TaPdIn (Cmcm)

This crystal was built from HfPdIn (Cmcm) by replacing Hf by Ta.

The geometry is from r2SCAN (our DFT code, 500 eV cutoff) under symmetry constraints. Values from PBEsol (our DFT code) follow a separate relaxation.

Computing times, on virtual CPUs of a shared AMD EPYC server
Method | k-points | One run
r2SCAN (our DFT code) | 9×9×9 | 50 s on 1 CPU
PBEsol (our DFT code) | 9×9×9 | 43 s on 1 CPU
MS0 (VASP) | 9×9×9 | not given
r2SCAN+D3(BJ)-ATM (our DFT code) | 9×9×9 | 42 s on 1 CPU
HSE06 (our DFT code) | 7×7×7 | 75 s on 6 CPUs
HISS (our DFT code) | 7×7×7 | 36 s on 6 CPUs
PBEsol+DMFT (w2dynamics) | 8×8×8 | not given
One run is the wall time to compute the 6-atom cell from scratch, at fixed geometry with those k-points, plus any analysis of its bands, orbitals and charges, which differs between methods. DMFT's k-points and times are for primitive cells, which can have fewer atoms, and one run covers its bands and all the iterations of its loop.

The plasma energy is the unscreened one, from the bands' slopes on the Fermi surface, which was sampled on a fine grid of its own, and not on the k-mesh. It is not the plasmon's energy, which is shifted by transitions between bands. Among metals that have been measured, Drude fits to optical data mostly come within 10% of such values for simple and noble metals. They are up to about 40% lower for transition metals and their compounds, and lower still for strongly correlated ones. The mean over directions is a root mean square. Spin-orbit coupling can matter with Ta: in tests on metals with 5d elements, it lowered the plasma energy by 5% typically and 17% at most. The resistivity is only the part that phonons cause in a perfect, ordered crystal, by the Boltzmann equation with harmonic phonons and no thermal expansion. In tests, half of 74 compounds measured 1.1 to 2 times r2SCAN's value, or 1.2 to 2.1 times PBEsol's, in part from their defects. A quarter measured more, carbides often several times as much, and a few about a third less than was computed. Spin-orbit coupling is left out, and can matter with Ta: in tests with Ta, W, Re, Ir and Pt, leaving it out put the resistivity 4 to 36% low. The mean over directions is the inverse of the mean conductivity, and is near a polycrystal's value.

data_TaPdIn
_symmetry_space_group_name_H-M 'Cmcm'
_symmetry_Int_Tables_number 63
_cell_length_a 4.334
_cell_length_b 11.635
_cell_length_c 4.203
_cell_angle_alpha 90
_cell_angle_beta 90
_cell_angle_gamma 90
loop_
_atom_site_label
_atom_site_fract_x
_atom_site_fract_y
_atom_site_fract_z
Pd1 0 0.7434 0.25
In1 0 0.4044 0.25
Ta1 0 0.0863 0.25

Property | r2SCAN | PBEsol
Formation energy (eV/atom) | −0.202 | −0.177
Volume per atom (Å³) | 17.66 | 17.33
Resistivity from phonons at 300 K (mean over directions), in μΩ cm | 30.1 | 33.6
Drude plasma energy (mean over directions), in eV | 3.55 | 3.32

It has no band gap in r2SCAN. It has none in HSE06 or HISS either. Dynamical mean-field theory (PBEsol+DMFT in w2dynamics; U = 5.1 eV and J = 0.7 eV on Pd d) describes the paramagnet at 600 K. Such results depend on U and J. The paramagnet is a Fermi liquid. It has a mass enhancement of 1.0 and no large unscreened d moment.

At 0 K, r2SCAN finds no imaginary vibration in a supercell of 162 atoms.